Computed properties of HgCd3S2Te2 (P3m1)

This crystal was modelled from HgZn3S2Te2 (P3m1; itself made from ZnTe by substitution) by replacing Zn by Cd.

PBEsol: plane-wave DFT (VASP), gave the structure
PET-OMat-S: machine-learned potential, relaxed for itself

Computing times, on virtual CPUs of a shared server
Method | k-points | One run
PBEsol (VASP) | 10×10×3 | 2.1 min on 4 CPUs
PET-OMat-S | n/a | under 1 s on 1 CPU
One run is the wall time to compute the 8-atom cell from scratch, at fixed geometry with those k-points, plus any analysis of its bands, orbitals and charges, which differs between methods.

The formation energy's elemental references include the S8 molecule.

The crystal is trigonal (P3m1). Its primitive cell in POSCAR format:
HgCd3S2Te2
1.0
-2.1803 3.7763 0
-2.1803 -3.7763 0
0 0 14.3232
S Cd Te Hg
2 3 2 1
Direct
0.3333 0.6667 0.191
0.3333 0.6667 0.6896
0.6667 0.3333 0.2379
0.3333 0.6667 0.5134
0.6667 0.3333 0.7363
0.6667 0.3333 0.4347
0.6667 0.3333 0.9336
0.3333 0.6667 0.0136

Hg has 1 S at 2.54 and 3 Te at 2.77 Å.

At 0 K, PET-OMat-S finds a vibration that is very soft or unstable.

Formation energy (eV/atom): PBEsol gives −0.375, PET-OMat-S gives −0.417
Volume per atom (Å³): PBEsol gives 29.48, PET-OMat-S gives 31.22
Bulk modulus (GPa): PET-OMat-S gives 41

It has no band gap in PBEsol.